Relaxed structures: TaNb4N5

Biaxial strain was applied to TaNb4N5 in the (001) plane. Positive strain is tensile. Indices refer to the conventional cell of the ordered crystal (Amm2). On the hexagonal axes of the simpler crystal in which Nb and Ta aren't told apart, (001) is of the type {10-10}. The atoms and the rest of the lattice relaxed, so that the only stress is the imposed one.

TaNb4N5 (Amm2), relaxed in r2SCAN (VASP):
{"group": "Amm2", "cell": {"a": 2.879, "b": 2.951, "c": 25.552}, "sites": [["N", "2a", 0, 0, 0.1325], ["N", "2a", 0, 0, 0.3333], ["N", "2a", 0, 0, 0.5342], ["N", "2a", 0, 0, 0.7333], ["N", "2a", 0, 0, 0.9334], ["Nb", "2b", 0.5, 0, 0.2666], ["Nb", "2b", 0.5, 0, 0.4666], ["Nb", "2b", 0.5, 0, 0.6666], ["Nb", "2b", 0.5, 0, 0.8667], ["Ta", "2b", 0.5, 0, 0.0669]]}

TaNb4N5 (Amm2), +0.75% biaxial strain in the (001) plane, relaxed in r2SCAN (VASP):
{"group": "Amm2", "cell": {"a": 2.901, "b": 2.973, "c": 25.444}, "sites": [["N", "2a", 0, 0, 0.1326], ["N", "2a", 0, 0, 0.3333], ["N", "2a", 0, 0, 0.5342], ["N", "2a", 0, 0, 0.7333], ["N", "2a", 0, 0, 0.9334], ["Nb", "2b", 0.5, 0, 0.2666], ["Nb", "2b", 0.5, 0, 0.4665], ["Nb", "2b", 0.5, 0, 0.6666], ["Nb", "2b", 0.5, 0, 0.8666], ["Ta", "2b", 0.5, 0, 0.0669]]}

TaNb4N5 (Amm2), +0.75% biaxial strain in the (001) plane, relaxed in PBEsol (VASP):
{"group": "Amm2", "cell": {"a": 2.881, "b": 2.955, "c": 25.28}, "sites": [["N", "2a", 0, 0, 0.1328], ["N", "2a", 0, 0, 0.3333], ["N", "2a", 0, 0, 0.5341], ["N", "2a", 0, 0, 0.7334], ["N", "2a", 0, 0, 0.9334], ["Nb", "2b", 0.5, 0, 0.2666], ["Nb", "2b", 0.5, 0, 0.4664], ["Nb", "2b", 0.5, 0, 0.6667], ["Nb", "2b", 0.5, 0, 0.8666], ["Ta", "2b", 0.5, 0, 0.0668]]}

TaNb4N5 (Amm2), +1.5% biaxial strain in the (001) plane, relaxed in r2SCAN (VASP):
{"group": "Amm2", "cell": {"a": 2.922, "b": 2.995, "c": 25.344}, "sites": [["N", "2a", 0, 0, 0.1326], ["N", "2a", 0, 0, 0.3333], ["N", "2a", 0, 0, 0.5342], ["N", "2a", 0, 0, 0.7333], ["N", "2a", 0, 0, 0.9334], ["Nb", "2b", 0.5, 0, 0.2666], ["Nb", "2b", 0.5, 0, 0.4665], ["Nb", "2b", 0.5, 0, 0.6666], ["Nb", "2b", 0.5, 0, 0.8666], ["Ta", "2b", 0.5, 0, 0.0669]]}

TaNb4N5 (Amm2), +1.5% biaxial strain in the (001) plane, relaxed in PBEsol (VASP):
{"group": "Amm2", "cell": {"a": 2.902, "b": 2.977, "c": 25.176}, "sites": [["N", "2a", 0, 0, 0.1328], ["N", "2a", 0, 0, 0.3334], ["N", "2a", 0, 0, 0.5341], ["N", "2a", 0, 0, 0.7334], ["N", "2a", 0, 0, 0.9334], ["Nb", "2b", 0.5, 0, 0.2666], ["Nb", "2b", 0.5, 0, 0.4664], ["Nb", "2b", 0.5, 0, 0.6666], ["Nb", "2b", 0.5, 0, 0.8665], ["Ta", "2b", 0.5, 0, 0.0668]]}

TaNb4N5 (Amm2), +2.25% biaxial strain in the (001) plane, relaxed in r2SCAN (VASP):
{"group": "Amm2", "cell": {"a": 2.944, "b": 3.017, "c": 25.251}, "sites": [["N", "2a", 0, 0, 0.1325], ["N", "2a", 0, 0, 0.3333], ["N", "2a", 0, 0, 0.5342], ["N", "2a", 0, 0, 0.7333], ["N", "2a", 0, 0, 0.9334], ["Nb", "2b", 0.5, 0, 0.2666], ["Nb", "2b", 0.5, 0, 0.4665], ["Nb", "2b", 0.5, 0, 0.6666], ["Nb", "2b", 0.5, 0, 0.8666], ["Ta", "2b", 0.5, 0, 0.0669]]}

TaNb4N5 (Amm2), +2.25% biaxial strain in the (001) plane, relaxed in PBEsol (VASP):
{"group": "Amm2", "cell": {"a": 2.924, "b": 2.999, "c": 25.075}, "sites": [["N", "2a", 0, 0, 0.1328], ["N", "2a", 0, 0, 0.3334], ["N", "2a", 0, 0, 0.5341], ["N", "2a", 0, 0, 0.7335], ["N", "2a", 0, 0, 0.9334], ["Nb", "2b", 0.5, 0, 0.2665], ["Nb", "2b", 0.5, 0, 0.4664], ["Nb", "2b", 0.5, 0, 0.6666], ["Nb", "2b", 0.5, 0, 0.8665], ["Ta", "2b", 0.5, 0, 0.0668]]}

TaNb4N5 (Amm2), +2.25% biaxial strain in the (001) plane, other dimensions held, relaxed in r2SCAN (VASP):
{"group": "Amm2", "cell": {"a": 2.944, "b": 3.017, "c": 25.552}, "sites": [["N", "2a", 0, 0, 0.1325], ["N", "2a", 0, 0, 0.3333], ["N", "2a", 0, 0, 0.5343], ["N", "2a", 0, 0, 0.7333], ["N", "2a", 0, 0, 0.9334], ["Nb", "2b", 0.5, 0, 0.2666], ["Nb", "2b", 0.5, 0, 0.4665], ["Nb", "2b", 0.5, 0, 0.6666], ["Nb", "2b", 0.5, 0, 0.8666], ["Ta", "2b", 0.5, 0, 0.067]]}

TaNb4N5 (Amm2), +2.25% biaxial strain in the (001) plane, other dimensions held, relaxed in PBEsol (VASP):
{"group": "Amm2", "cell": {"a": 2.924, "b": 2.999, "c": 25.389}, "sites": [["N", "2a", 0, 0, 0.1327], ["N", "2a", 0, 0, 0.3333], ["N", "2a", 0, 0, 0.5341], ["N", "2a", 0, 0, 0.7334], ["N", "2a", 0, 0, 0.9334], ["Nb", "2b", 0.5, 0, 0.2666], ["Nb", "2b", 0.5, 0, 0.4665], ["Nb", "2b", 0.5, 0, 0.6666], ["Nb", "2b", 0.5, 0, 0.8666], ["Ta", "2b", 0.5, 0, 0.0669]]}
